Relaxed structures: CdTeMoO6

Sheets with different numbers of (001) layers were taken from layered CdTeMoO6, stacked as in the bulk. Each sheet stands free in vacuum, and its atoms and in-plane lattice relaxed.

CdTeMoO6 (P-421m), relaxed in rev-vdW-DF2 (VASP):
{"group": "P-42_1m", "cell": {"a": 5.301, "c": 9.058}, "sites": [["Cd", "2b", 0, 0, 0.5], ["Mo", "2c", 0, 0.5, 0.1832], ["O", "4e", 0.1825, 0.3175, 0.0663], ["O", "4e", 0.1951, 0.6951, 0.627], ["O", "4e", 0.2172, 0.7172, 0.2846], ["Te", "2c", 0, 0.5, 0.7642]]}

CdTeMoO6 (P-421m), relaxed in r2SCAN+rVV10 (VASP):
{"group": "P-42_1m", "cell": {"a": 5.263, "c": 8.993}, "sites": [["Cd", "2b", 0, 0, 0.5], ["Mo", "2c", 0, 0.5, 0.184], ["O", "4e", 0.1817, 0.3183, 0.0674], ["O", "4e", 0.1938, 0.6938, 0.6271], ["O", "4e", 0.2182, 0.7182, 0.2859], ["Te", "2c", 0, 0.5, 0.763]]}

A sheet of CdTeMoO6 (P-421m), 1 layer, relaxed in rev-vdW-DF2 (VASP):
18
Lattice="5.2878 0 0 0 5.2878 0 0 0 20.8559" pbc="T T F"
O 4.313 1.669 6.491
O 0.975 3.619 6.491
Mo 0 2.644 7.524
Te 2.644 0 8.036
O 1.158 1.486 8.44
O 4.129 3.802 8.44
O 3.673 1.029 9.283
O 1.615 4.259 9.283
Cd 0 0 10.428
Cd 2.644 2.644 10.428
O 1.029 1.615 11.573
O 4.259 3.673 11.573
O 3.802 1.158 12.416
O 1.486 4.129 12.416
Te 0 2.644 12.82
Mo 2.644 0 13.332
O 1.669 0.975 14.365
O 3.619 4.313 14.365

A sheet of CdTeMoO6 (P-421m), 2 layers, relaxed in rev-vdW-DF2 (VASP):
36
Lattice="5.2938 0 0 0 5.2938 0 0 0 29.912" pbc="T T F"
O 4.32 1.673 6.485
O 0.974 3.621 6.485
Mo 0 2.647 7.519
Te 2.647 0 8.027
O 1.16 1.487 8.433
O 4.134 3.807 8.433
O 3.677 1.03 9.272
O 1.617 4.264 9.272
Cd 0 0 10.415
Cd 2.647 2.647 10.415
O 1.032 1.614 11.567
O 4.261 3.679 11.567
O 3.797 1.15 12.371
O 1.497 4.144 12.371
Te 0 2.647 12.812
Mo 2.647 0 13.292
O 1.679 0.968 14.35
O 3.615 4.326 14.35
O 4.326 1.679 15.562
O 0.968 3.615 15.562
Mo 0 2.647 16.62
Te 2.647 0 17.1
O 1.15 1.497 17.541
O 4.144 3.797 17.541
O 3.679 1.032 18.345
O 1.614 4.261 18.345
Cd 0 0 19.497
Cd 2.647 2.647 19.497
O 1.03 1.617 20.64
O 4.264 3.677 20.64
O 3.807 1.16 21.479
O 1.487 4.134 21.479
Te 0 2.647 21.885
Mo 2.647 0 22.394
O 1.673 0.974 23.427
O 3.621 4.32 23.427

A sheet of CdTeMoO6 (P-421m), 2 layers, relaxed in r2SCAN+rVV10 (VASP):
36
Lattice="5.2577 0 0 0 5.2577 0 0 0 29.912" pbc="T T F"
O 4.299 1.67 6.552
O 0.959 3.588 6.552
Mo 0 2.629 7.582
Te 2.629 0 8.075
O 1.158 1.471 8.492
O 4.099 3.787 8.492
O 3.647 1.018 9.298
O 1.611 4.24 9.298
Cd 0 0 10.439
Cd 2.629 2.629 10.439
O 1.018 1.61 11.585
O 4.239 3.647 11.585
O 3.776 1.147 12.374
O 1.482 4.111 12.374
Te 0 2.629 12.81
Mo 2.629 0 13.293
O 1.672 0.957 14.34
O 3.586 4.301 14.34
O 4.301 1.672 15.572
O 0.957 3.586 15.572
Mo 0 2.629 16.619
Te 2.629 0 17.102
O 1.147 1.482 17.538
O 4.111 3.776 17.538
O 3.647 1.018 18.327
O 1.61 4.239 18.327
Cd 0 0 19.473
Cd 2.629 2.629 19.473
O 1.018 1.611 20.614
O 4.24 3.647 20.614
O 3.787 1.158 21.42
O 1.471 4.099 21.42
Te 0 2.629 21.837
Mo 2.629 0 22.33
O 1.67 0.959 23.36
O 3.588 4.299 23.36
